Relaxed structures: Ag2HgSnS2Te2

In Ag2HgSnS2Te2, one S atom in 8 was replaced by P, Se or I. All runs used one cell of 32 atoms, in which the atoms and the lattice relaxed.

Ag2HgSnS2Te2 (C2), relaxed in r2SCAN+rVV10:
{"group": "C2", "cell": {"a": 13.674, "b": 6.034, "c": 6.036, "beta": 115.12}, "sites": [["Ag", "4c", 0.2472, 0.979, 0.317], ["Hg", "2a", 0, 0.5267, 0], ["S", "4c", 0.1141, 0.2484, 0.3576], ["Sn", "2b", 0, 0.0388, 0.5], ["Te", "4c", 0.1408, 0.7655, 0.8661]]}

P substituting for S in Ag2HgSnS2Te2 (C2), 1 in 8, relaxed in r2SCAN:
32
Lattice="-2.6055 6.0217 5.4573 -2.6269 -6.0748 5.5054 13.8267 0.0241 0.1204" pbc="T T T"
Hg 6.924 -0.086 0.298
Ag 2.669 0.01 1.763
S 0.606 1.485 2.002
P 7.67 -1.506 2.172
Sn 5.629 -2.787 2.805
Sn 12.499 0.204 2.851
S 3.632 -1.529 3.509
S 10.577 1.533 3.572
Ag 1.669 -3.093 3.76
Ag 8.584 -0.024 3.847
Ag 1.724 2.937 3.752
Te -0.392 -1.452 4.779
Te -0.313 4.624 4.78
Te 6.415 -4.487 4.851
Te 6.503 1.573 4.863
Hg -2.552 3.097 5.481
Hg 11.19 -2.96 5.604
Hg 4.238 -0.013 5.58
Te 2.057 -4.438 6.203
Te 2.043 1.601 6.212
Te 8.992 4.613 6.227
Te 8.942 -1.423 6.289
Ag 6.921 -3.142 7.235
Ag 0.039 -0.092 7.213
Ag 6.895 2.985 7.266
S -1.976 1.439 7.478
S 4.932 -1.564 7.603
Sn -3.911 0.146 8.224
Sn 2.963 -2.841 8.281
S 1.044 -1.539 9.001
S 7.965 1.483 9.008
Ag 5.938 -0.002 9.357

P substituting for S in Ag2HgSnS2Te2 (C2), 1 in 8, relaxed in PBEsol:
32
Lattice="-2.5975 5.9728 5.438 -2.6221 -6.0321 5.4917 13.5734 0.0275 0.0153" pbc="T T T"
Hg 6.774 -0.108 0.189
Ag 2.602 -0.007 1.711
S 0.631 1.492 2
P 7.554 -1.459 2.091
Sn 5.52 -2.749 2.732
Sn 12.253 0.213 2.743
S 3.498 -1.511 3.448
S 10.315 1.553 3.45
Ag 1.6 -3.067 3.763
Ag 8.406 -0.007 3.789
Ag 1.657 2.915 3.752
Te 6.266 -4.456 4.793
Te -0.411 -1.463 4.779
Te 6.368 1.556 4.81
Te -0.323 4.568 4.775
Hg 10.94 -2.984 5.486
Hg 4.133 -0.042 5.493
Hg -2.545 3.028 5.467
Te 1.941 -4.427 6.135
Te 1.95 1.565 6.138
Te 8.772 4.568 6.094
Te 8.717 -1.425 6.152
Ag 6.741 -3.093 7.12
Ag -0.017 -0.087 7.137
Ag 6.75 2.975 7.153
S 4.829 -1.528 7.521
S -1.95 1.444 7.459
Sn 2.852 -2.816 8.206
Sn -3.902 0.145 8.204
S 0.905 -1.516 8.918
S 7.696 1.476 8.886
Ag 5.738 -0.007 9.276

Se substituting for S in Ag2HgSnS2Te2 (C2), 1 in 8, relaxed in r2SCAN:
32
Lattice="-2.6294 6.1007 5.5056 -2.6367 -6.1175 5.5205 13.7935 0.0083 0.063" pbc="T T T"
Ag 2.616 -0.074 1.751
S 0.629 1.502 2.021
Se 7.609 -1.533 2.055
Sn 5.542 -2.847 2.805
Sn 12.476 0.23 2.817
S 3.601 -1.557 3.537
S 10.57 1.576 3.534
Ag 1.627 -3.142 3.803
Ag 1.667 2.956 3.806
Ag 8.637 0.01 3.932
Te 6.477 -4.493 4.837
Te -0.404 -1.441 4.791
Te 6.481 1.593 4.803
Te -0.347 4.672 4.809
Hg 4.216 -6.012 5.524
Hg -2.639 -2.979 5.529
Hg -2.603 3.158 5.529
Hg 4.233 0.074 5.556
Te 1.98 -4.475 6.256
Te 8.909 -1.436 6.305
Te 1.989 1.611 6.258
Te 8.929 4.691 6.264
Ag -0.042 -0.093 7.229
Ag 7.01 2.869 7.218
Ag 6.842 -3.126 7.258
S -2.016 1.491 7.528
S 4.872 -1.545 7.578
Sn 2.929 -2.84 8.3
Sn -3.938 0.187 8.288
S 0.98 -1.553 9.016
S 7.914 1.477 9.09
Ag 5.897 -0.061 9.35

Se substituting for S in Ag2HgSnS2Te2 (C2), 1 in 8, relaxed in PBEsol:
32
Lattice="-2.6221 6.0467 5.5007 -2.6311 -6.0651 5.5167 13.5278 0.0101 -0.0479" pbc="T T T"
Ag 2.559 -0.063 1.703
Se 7.488 -1.492 2.003
S 0.646 1.506 2.021
Sn 5.411 -2.818 2.746
Sn 12.212 0.23 2.708
S 10.294 1.59 3.419
S 3.451 -1.53 3.479
Ag 1.55 -3.108 3.804
Ag 1.592 2.945 3.797
Ag 8.428 0.04 3.872
Te 6.325 -4.464 4.789
Te -0.421 -1.444 4.802
Te 6.325 1.573 4.768
Te -0.359 4.621 4.819
Hg -2.632 -3.004 5.523
Hg 4.107 0.019 5.494
Hg -2.595 3.089 5.524
Te 8.694 4.64 6.138
Te 1.878 -4.46 6.186
Te 8.678 -1.434 6.171
Te 1.892 1.586 6.181
Ag 6.669 -3.08 7.141
Ag 6.828 2.871 7.124
Ag -0.087 -0.071 7.168
S 4.767 -1.514 7.518
S -1.992 1.498 7.522
Sn 2.81 -2.818 8.235
Sn -3.926 0.184 8.28
S 0.841 -1.526 8.942
S 7.642 1.477 8.971
Ag 5.694 -0.049 9.286
Hg 1.466 0.037 10.944

I substituting for S in Ag2HgSnS2Te2 (C2), 1 in 8, relaxed in r2SCAN:
32
Lattice="-2.6593 6.1454 5.5438 -2.6987 -6.1805 5.5632 13.9365 0.0437 0.0193" pbc="T T T"
Ag 2.562 -0.085 1.812
S 0.606 1.513 2.015
I 7.898 -1.372 2.058
Sn 5.401 -2.845 2.751
Sn -1.323 0.215 2.78
S 10.78 1.734 3.481
S 3.439 -1.579 3.62
Ag 1.636 2.946 3.822
Ag 1.506 -3.198 3.919
Ag 8.896 0.362 4.293
Te 6.499 -4.494 4.793
Te -0.507 -1.478 4.851
Te 6.441 1.558 4.863
Te -0.284 4.719 4.875
Hg 11.204 -3.011 5.543
Hg 4.187 -0.035 5.611
Hg -2.525 3.18 5.627
Te 1.949 1.523 6.213
Te 9.136 4.791 6.202
Te 1.931 -4.588 6.341
Te 8.984 -1.46 6.346
Ag 7.435 2.828 7.112
Ag 6.849 -3.153 7.218
Ag -0.084 -0.095 7.266
S -2.065 1.473 7.62
S 4.883 -1.601 7.653
Sn 2.937 -2.911 8.357
Sn -3.98 0.13 8.376
S 0.926 -1.642 9.026
S 7.979 1.447 9.101
Ag 5.885 -0.005 9.352
Hg 1.445 0.308 10.662

I substituting for S in Ag2HgSnS2Te2 (C2), 1 in 8, relaxed in PBEsol:
32
Lattice="-2.6535 6.1012 5.5319 -2.6828 -6.127 5.5461 13.6563 0.0327 -0.0888" pbc="T T T"
Ag 2.512 -0.084 1.748
I 7.707 -1.39 1.985
S 0.629 1.517 2.015
Sn 5.242 -2.854 2.724
Sn -1.319 0.221 2.784
S 10.483 1.728 3.373
S 3.299 -1.538 3.567
Ag 1.553 2.946 3.809
Ag 1.444 -3.166 3.909
Ag 8.669 0.305 4.139
Te 6.354 -4.487 4.758
Te 6.312 1.542 4.796
Te -0.509 -1.471 4.856
Te -0.314 4.676 4.868
Hg 10.954 -3.037 5.428
Hg 4.092 -0.041 5.543
Hg -2.538 3.126 5.607
Te 1.858 1.509 6.137
Te 8.877 4.748 6.08
Te 8.758 -1.461 6.194
Te 1.829 -4.568 6.259
Ag 7.203 2.836 7.024
Ag 6.688 -3.096 7.1
Ag -0.127 -0.072 7.207
S 4.789 -1.556 7.561
S -2.029 1.498 7.595
Sn 2.823 -2.871 8.268
Sn -3.962 0.151 8.341
S 0.786 -1.613 8.942
S 7.703 1.455 8.972
Ag 5.689 0 9.267
Hg 1.329 0.25 10.605

I substituting for S in Ag2HgSnS2Te2 (C2), 1 in 8, relaxed in r2SCAN+rVV10:
32
Lattice="-2.6444 6.043 5.462 -2.686 -6.0734 5.4755 13.9621 0.0455 0.0659" pbc="T T T"
I 8.109 -1.255 1.945
Ag 2.49 -0.138 1.884
S 0.591 1.488 1.929
Sn 5.449 -2.587 2.64
Sn -1.321 0.212 2.73
S 10.837 1.74 3.492
S 3.389 -1.603 3.664
Ag 1.682 2.805 3.743
Ag 1.51 -3.267 3.88
Ag 8.971 0.334 4.249
Te 6.543 -4.31 4.638
Te -0.452 -1.461 4.78
Te 6.455 1.433 4.799
Te -0.177 4.664 4.794
Hg 11.217 -2.856 5.47
Hg -2.441 3.223 5.54
Hg 4.132 0.01 5.592
Te 9.186 4.695 6.125
Te 1.902 1.52 6.204
Te 1.926 -4.57 6.319
Te 8.965 -1.446 6.321
Ag 7.484 2.71 6.99
Ag 6.814 -3.187 7.155
Ag -0.077 -0.176 7.251
S -2.043 1.426 7.449
S 4.899 -1.591 7.57
Sn -3.96 0.141 8.249
Sn 2.951 -2.867 8.286
S 0.965 -1.629 9.016
S 8.03 1.433 9.032
Ag 5.918 0.023 9.217
Hg 1.519 0.448 10.509
